Relaxed structures from a DFT study of Ag on Zr's site in ZrO2 (Pca21)

They can include metastable forms and reference structures, such as a clean host or a free molecule. Learned potentials proposed many of the starting structures, and made any amorphous part.

A periodic cell (AgO64Zr31, charge -1, net moment 2 μB), relaxed in HSE06:
96
Lattice="10.5722 0 0 5.2861 -10.1442 0 5.2861 0 -10.1948" pbc="T T T"
Zr 18.679 -6.278 -10.187
Zr 13.386 -6.243 -10.192
Zr 16.035 -3.896 -10.191
Ag 10.839 -8.834 -9.999
O 14.655 -9.972 -8.928
O 19.898 -9.969 -8.926
O 11.995 -5.264 -8.907
O 17.287 -5.253 -8.906
O 9.351 -4.863 -8.911
O 14.645 -4.894 -8.909
O 6.741 -0.188 -8.887
O 11.996 -0.183 -8.935
O 16.581 -7.944 -8.381
O 13.934 -7.283 -8.392
O 8.648 -7.245 -8.352
O 5.999 -2.868 -8.374
O 11.295 -2.878 -8.393
O 8.639 -2.191 -8.37
O 13.934 -2.199 -8.365
O 11.297 -7.952 -8.117
Zr 18.35 -8.964 -7.675
Zr 5.122 -1.163 -7.666
Zr 10.414 -1.195 -7.666
Zr 13.095 -8.977 -7.625
Zr 15.699 -6.26 -7.641
Zr 10.371 -6.192 -7.605
Zr 7.752 -3.873 -7.645
Zr 13.052 -3.882 -7.636
O 9.155 -9.958 -6.379
O 14.448 -9.981 -6.376
O 6.479 -5.248 -6.36
O 9.123 -4.897 -6.357
O 14.415 -4.9 -6.361
O 6.514 -0.194 -6.359
O 11.798 -0.179 -6.4
O 11.772 -5.229 -6.348
O 9.875 -2.208 -5.851
O 12.536 -7.96 -5.792
O 7.231 -7.948 -5.844
O 15.149 -7.282 -5.847
O 9.869 -7.249 -5.784
O 7.223 -2.88 -5.826
O 12.51 -2.866 -5.829
O 4.583 -2.2 -5.836
Zr 10.754 -8.953 -5.106
Zr 16.043 -8.97 -5.114
Zr 8.092 -6.278 -5.072
Zr 13.398 -6.259 -5.073
Zr 5.455 -3.885 -5.086
Zr 10.744 -3.865 -5.059
Zr 8.112 -1.2 -5.092
Zr 13.399 -1.183 -5.109
O 12.017 -0.164 -3.868
O 9.377 -9.976 -3.831
O 14.674 -9.972 -3.85
O 6.746 -5.238 -3.813
O 12.031 -5.245 -3.81
O 9.387 -4.913 -3.812
O 14.677 -4.913 -3.808
O 6.739 -0.184 -3.819
O 11.287 -7.952 -3.284
O 6.015 -7.942 -3.314
O 8.644 -7.283 -3.265
O 13.942 -7.281 -3.28
O 6.009 -2.867 -3.286
O 11.297 -2.872 -3.264
O 3.365 -2.207 -3.293
O 8.668 -2.237 -3.327
Zr 5.132 -1.179 -2.557
Zr 7.741 -8.991 -2.539
Zr 13.069 -8.977 -2.542
Zr 5.137 -6.295 -2.517
Zr 10.414 -6.277 -2.546
Zr 7.778 -3.883 -2.548
Zr 13.061 -3.886 -2.533
Zr 10.419 -1.153 -2.507
O 14.316 -10.109 -1.371
O 9.167 -9.945 -1.278
O 11.785 -5.266 -1.27
O 6.503 -5.235 -1.269
O 3.857 -4.892 -1.265
O 9.142 -4.895 -1.27
O 1.334 -0.307 -1.347
O 6.459 -0.172 -1.275
O 7.248 -7.913 -0.762
O 12.507 -7.96 -0.726
O 9.867 -7.258 -0.725
O 4.559 -7.211 -0.725
O 1.955 -2.921 -0.699
O 7.209 -2.869 -0.745
O 4.565 -2.203 -0.748
O 9.869 -2.231 -0.726
Zr 10.734 -8.96 -0.009
Zr 5.45 -3.887 -0.011
Zr 2.8 -1.172 -0.034
Zr 8.098 -1.179 -0.011

A periodic cell (AgO64Zr31, charge +1), relaxed in DD-RSH-CAM:
96
Lattice="10.5722 0 0 5.2861 -10.1442 0 5.2861 0 -10.1948" pbc="T T T"
Zr 16.006 -8.934 -10.161
Zr 10.737 -3.901 -10.173
Zr 16.017 -3.872 -10.189
Zr 8.12 -1.24 -10.178
Zr 18.642 -6.308 -10.114
Zr 13.397 -6.188 -10.129
Ag 11.001 -8.889 -9.975
O 20.086 -9.937 -9.026
O 14.716 -9.989 -8.903
O 12.024 -5.21 -8.868
O 17.32 -5.212 -8.894
O 9.379 -4.868 -8.873
O 14.668 -4.893 -8.895
O 6.79 -0.072 -8.929
O 12.09 -0.105 -8.901
O 16.599 -7.873 -8.414
O 13.953 -7.272 -8.389
O 8.655 -7.245 -8.351
O 6.039 -2.803 -8.435
O 11.321 -2.813 -8.442
O 8.654 -2.191 -8.403
O 13.957 -2.169 -8.384
O 11.285 -7.908 -8.29
Zr 13.137 -8.913 -7.563
Zr 18.342 -8.9 -7.612
Zr 10.365 -6.173 -7.566
Zr 15.7 -6.242 -7.599
Zr 7.753 -3.857 -7.613
Zr 13.045 -3.836 -7.592
Zr 5.126 -1.186 -7.635
Zr 10.441 -1.186 -7.617
O 9.113 -9.979 -6.405
O 14.411 -9.982 -6.358
O 6.488 -0.141 -6.385
O 6.445 -5.207 -6.339
O 11.723 -5.177 -6.326
O 9.078 -4.913 -6.337
O 14.373 -4.906 -6.334
O 11.753 -0.135 -6.347
O 7.181 -7.906 -5.852
O 12.47 -7.888 -5.87
O 15.106 -7.309 -5.865
O 7.169 -2.834 -5.866
O 12.459 -2.81 -5.865
O 4.544 -2.212 -5.871
O 9.827 -2.229 -5.889
O 9.821 -7.282 -5.831
Zr 16.01 -8.952 -5.065
Zr 10.727 -8.945 -5.094
Zr 5.427 -3.863 -5.058
Zr 8.083 -1.197 -5.086
Zr 13.375 -1.179 -5.087
Zr 8.075 -6.27 -5.047
Zr 13.378 -6.249 -5.042
Zr 10.715 -3.841 -5.023
O 9.371 -9.98 -3.829
O 14.668 -9.999 -3.85
O 6.737 -5.23 -3.787
O 12.046 -5.221 -3.791
O 9.392 -4.946 -3.794
O 14.687 -4.933 -3.781
O 6.727 -0.167 -3.822
O 12.031 -0.172 -3.788
O 8.674 -2.281 -3.378
O 6.031 -7.922 -3.305
O 11.285 -7.912 -3.335
O 8.63 -7.306 -3.271
O 13.967 -7.315 -3.295
O 11.306 -2.853 -3.285
O 6.019 -2.846 -3.307
O 3.376 -2.248 -3.338
Zr 7.747 -8.978 -2.542
Zr 13.028 -8.968 -2.535
Zr 5.144 -6.298 -2.519
Zr 10.408 -6.277 -2.519
Zr 7.765 -3.882 -2.53
Zr 13.056 -3.893 -2.519
Zr 5.103 -1.196 -2.546
Zr 10.341 -1.182 -2.51
O 8.889 -0.053 -1.424
O 9.033 -10.04 -1.275
O 1.058 -0.066 -1.25
O 6.484 -5.265 -1.233
O 11.737 -5.226 -1.249
O 3.824 -5.041 -1.229
O 9.11 -4.907 -1.245
O 6.349 -0.138 -1.249
O 12.473 -7.909 -0.768
O 9.783 -7.309 -0.762
O 7.171 -2.856 -0.78
O 1.899 -2.833 -0.78
O 4.518 -2.285 -0.787
O 9.814 -2.264 -0.772
O 4.647 -7.427 -0.674
O 7.228 -7.967 -0.638
Zr 8.059 -1.202 -0.006

A periodic cell (AgO64Zr31, net moment 1 μB), relaxed in DD-RSH-CAM:
96
Lattice="10.5722 0 0 5.2861 -10.1442 0 5.2861 0 -10.1948" pbc="T T T"
Zr 13.371 -6.231 -10.16
Zr 10.719 -3.893 -10.192
Zr 16.017 -3.892 -10.187
Zr 18.637 -6.29 -10.143
Ag 10.832 -8.805 -9.999
O 19.954 -9.884 -8.989
O 6.709 -0.016 -8.975
O 14.679 -9.987 -8.917
O 11.976 -5.261 -8.87
O 17.281 -5.224 -8.888
O 14.632 -4.899 -8.894
O 9.331 -4.829 -8.887
O 12.029 -0.139 -8.941
O 16.595 -7.89 -8.42
O 13.923 -7.299 -8.412
O 8.685 -7.238 -8.35
O 6.005 -2.801 -8.416
O 11.297 -2.848 -8.436
O 8.611 -2.158 -8.376
O 13.932 -2.162 -8.39
Zr 18.329 -8.929 -7.664
O 11.313 -7.95 -7.72
Zr 5.114 -1.131 -7.68
Zr 13.161 -8.994 -7.608
Zr 15.682 -6.251 -7.611
Zr 7.723 -3.83 -7.635
Zr 13.035 -3.848 -7.615
Zr 10.421 -1.2 -7.65
Zr 10.308 -6.099 -7.518
O 9.136 -9.951 -6.407
O 14.441 -9.993 -6.361
O 6.521 -0.195 -6.39
O 11.771 -0.139 -6.414
O 6.418 -5.206 -6.346
O 11.722 -5.162 -6.311
O 9.061 -4.896 -6.334
O 14.361 -4.9 -6.344
O 7.194 -7.91 -5.871
O 15.113 -7.299 -5.866
O 12.478 -2.812 -5.867
O 4.564 -2.199 -5.886
O 9.854 -2.223 -5.882
O 12.515 -7.927 -5.823
O 7.194 -2.86 -5.84
O 9.818 -7.219 -5.723
Zr 16.033 -8.966 -5.098
Zr 10.742 -8.936 -5.131
Zr 5.432 -3.854 -5.071
Zr 8.103 -1.211 -5.08
Zr 13.398 -1.175 -5.118
Zr 8.058 -6.287 -5.024
Zr 13.391 -6.232 -5.039
Zr 10.726 -3.826 -5
O 14.688 -9.997 -3.852
O 12.045 -0.125 -3.898
O 9.389 -9.983 -3.842
O 6.74 -5.226 -3.78
O 12.057 -5.214 -3.784
O 9.396 -4.937 -3.788
O 14.698 -4.934 -3.789
O 6.745 -0.161 -3.836
O 8.687 -2.286 -3.372
O 6.018 -7.939 -3.303
O 11.288 -7.929 -3.327
O 13.957 -7.302 -3.294
O 11.321 -2.851 -3.267
O 6.024 -2.84 -3.308
O 3.382 -2.237 -3.343
O 8.613 -7.298 -3.234
Zr 5.126 -1.181 -2.562
Zr 7.734 -9.022 -2.535
Zr 13.052 -8.976 -2.544
Zr 5.14 -6.308 -2.508
Zr 10.395 -6.296 -2.525
Zr 7.774 -3.881 -2.532
Zr 13.068 -3.88 -2.503
Zr 10.403 -1.165 -2.492
O 1.371 -0.383 -1.402
O 8.976 -0.013 -1.404
O 9.149 -9.958 -1.27
O 11.737 -5.262 -1.252
O 6.423 -0.157 -1.279
O 6.473 -5.252 -1.236
O 3.827 -4.993 -1.244
O 9.104 -4.91 -1.247
O 12.47 -7.927 -0.761
O 7.174 -2.855 -0.769
O 9.842 -2.25 -0.751
O 4.521 -2.249 -0.796
O 7.129 -7.958 -0.673
O 4.551 -7.329 -0.685
O 9.791 -7.293 -0.742
O 1.947 -2.94 -0.696
Zr 10.722 -8.956 -0.005
Zr 2.794 -1.187 -0.048
Zr 8.071 -1.186 -0.021
